Relaxed structures: Rb2Cu2HfTe4

In Rb2Cu2HfTe4, every Cu atom was replaced by Li, Ag or Au. Each began in the structure of Rb2Cu2HfTe4, and the atoms and the lattice relaxed within its symmetry.

Rb2Cu2HfTe4 (C2/m), relaxed in PBEsol (VASP):
{"group": "C2/m", "cell": {"a": 15.434, "b": 4.137, "c": 8.493, "beta": 108.59}, "sites": [["Cu", "4i", 0.1886, 0.5, 0.9882], ["Hf", "2a", 0, 0, 0], ["Rb", "4i", 0.134, 0, 0.5618], ["Te", "4i", 0.0212, 0.5, 0.7776], ["Te", "4i", 0.1937, 0, 0.178]]}

Rb2Li2HfTe4 (C2/m), relaxed in PBEsol (VASP):
{"group": "C2/m", "cell": {"a": 16.099, "b": 4.307, "c": 8.364, "beta": 109.45}, "sites": [["Hf", "2a", 0, 0, 0], ["Li", "4i", 0.181, 0.5, 0.9801], ["Rb", "4i", 0.1373, 0, 0.5666], ["Te", "4i", 0.0126, 0.5, 0.7718], ["Te", "4i", 0.1879, 0, 0.1748]]}

Rb2Ag2HfTe4 (C2/m), relaxed in PBEsol (VASP):
{"group": "C2/m", "cell": {"a": 16.089, "b": 4.272, "c": 8.493, "beta": 109.56}, "sites": [["Ag", "4i", 0.1864, 0.5, 0.9788], ["Hf", "2a", 0, 0, 0], ["Rb", "4i", 0.1346, 0, 0.5774], ["Te", "4i", 0.0113, 0.5, 0.7725], ["Te", "4i", 0.1871, 0, 0.1917]]}

Rb2Au2HfTe4 (C2/m), unstable to distortion according to a learned potential, relaxed in PBEsol (VASP):
{"group": "C2/m", "cell": {"a": 15.967, "b": 4.242, "c": 8.513, "beta": 109.49}, "sites": [["Au", "4i", 0.1855, 0.5, 0.9805], ["Hf", "2a", 0, 0, 0], ["Rb", "4i", 0.1342, 0, 0.5833], ["Te", "4i", 0.0114, 0.5, 0.7723], ["Te", "4i", 0.1872, 0, 0.1943]]}
